Relaxed structures from a DFT study of InGaZnO4 (R3m) with Sb on 25% of the Zn sites (3.1×10²¹ cm⁻³); crystal with Ga and Zn in separate layers, periodic array of neutral dopants, at the undoped r2SCAN lattice

They can include metastable forms, forms that only their symmetry keeps from distorting, and reference structures, such as a clean host or a free molecule. Many lattices were held, and may come from another functional.

A doped cell (4 Ga, 4 In, 16 O, 1 Sb and 3 Zn atoms), relaxed in r2SCAN on the undoped crystal's lattice:
28
Lattice="-3.3106 5.7342 0 6.6213 0 0 0 -3.8228 -8.5883" pbc="T T T"
O 3.311 -2.134 -8.115
O 0 -1.871 -8.042
O -1.914 0.874 -7.929
O 1.914 0.874 -7.929
O 0 1.791 -6.259
Ga 0 -1.891 -6.074
O 1.707 -1.014 -6.122
O 4.914 -1.014 -6.122
Ga 3.311 -2.012 -6.013
Ga -1.725 0.904 -5.987
Ga 1.725 0.904 -5.987
O 3.311 1.959 -5.921
O 0 -1.806 -4.139
O -1.597 0.986 -4.102
O 1.597 0.986 -4.102
O 0 3.78 -4.101
In 3.311 2.009 -3.159
In 1.649 -0.925 -3.079
In 4.973 -0.925 -3.079
In 0 1.942 -2.934
O 3.311 0.144 -2.126
O 0 0.014 -1.974
O -1.686 2.924 -1.969
O 1.686 2.924 -1.969
Zn 0 0.097 -0.059
Zn 1.709 2.816 -0.021
Zn 4.912 2.816 -0.021
Sb 0 5.414 -0.035
